In3Al2As4P (R3m)

This crystal was derived from In3Al2As4Sb (R3m; itself made from InAs by substitution) by replacing Sb by P.

How was it computed?
The geometry is from PBE (VASP, 450 eV cutoff) under symmetry constraints. Values from the machine-learned potential MACE-MPA-0 follow a separate relaxation.

Computing times, on virtual CPUs of a shared server
Method | k-points | One run
PBE (VASP) | 9×9×9 | 3.3 min on 4 CPUs
MACE-MPA-0 | n/a | under 1 s on 1 CPU
One run is the wall time to compute the 10-atom cell from scratch, at fixed geometry with those k-points, plus any analysis of its bands, orbitals and charges, which differs between methods.

The formation energy's elemental references include orthorhombic P.

Where are the atoms?
data_In3Al2As4P
_symmetry_space_group_name_H-M 'R3m'
_symmetry_Int_Tables_number 160
_cell_length_a 4.212
_cell_length_b 4.212
_cell_length_c 51.62
_cell_angle_alpha 90
_cell_angle_beta 90
_cell_angle_gamma 120
loop_
_atom_site_label
_atom_site_fract_x
_atom_site_fract_y
_atom_site_fract_z
Al1 0 0 0.2476
Al2 0 0 0.4517
As1 0 0 0.9999
As2 0 0 0.5955
As3 0 0 0.7995
As4 0 0 0.4038
In1 0 0 0.6474
In2 0 0 0.8515
In3 0 0 0.0514
P1 0 0 0.2016

What is known of its stability?
At 0 K, MACE-MPA-0 finds no imaginary vibration in a supercell of 40 atoms.

What does the calculation predict?
Method | Band gap (eV) | Formation energy (eV/atom) | Volume per atom (Å³) | Bulk modulus (GPa)
PBE | 0.24 | −0.325 | 26.44 | n/a
MACE-MPA-0 | n/a | −0.322 | 26.34 | 63

The PBE gap is so narrow that the bands may be crossed or inverted.